Relaxed structures: SnO

In SnO, one Sn atom in 16 was replaced by In or Sb. All runs used one cell of 32 atoms, in which the atoms and the lattice relaxed.

In substituting for Sn in SnO (P4/nmm), 1 in 16, relaxed in PBE+D3(BJ) (Quantum ESPRESSO):
{"group": "I4mm", "cell": {"a": 10.805, "c": 9.483}, "sites": [["In", "2a", 0, 0, 0.9903], ["O", "8c", 0.1254, 0.1254, 0.624], ["O", "8c", 0.1274, 0.1274, 0.1278], ["O", "16e", 0.1243, 0.3752, 0.625], ["Sn", "2a", 0, 0, 0.5019], ["Sn", "4b", 0, 0.5, 0.0033], ["Sn", "8c", 0.2486, 0.2486, 0.0039], ["Sn", "8d", 0, 0.2477, 0.2466], ["Sn", "8d", 0, 0.2487, 0.748]]}
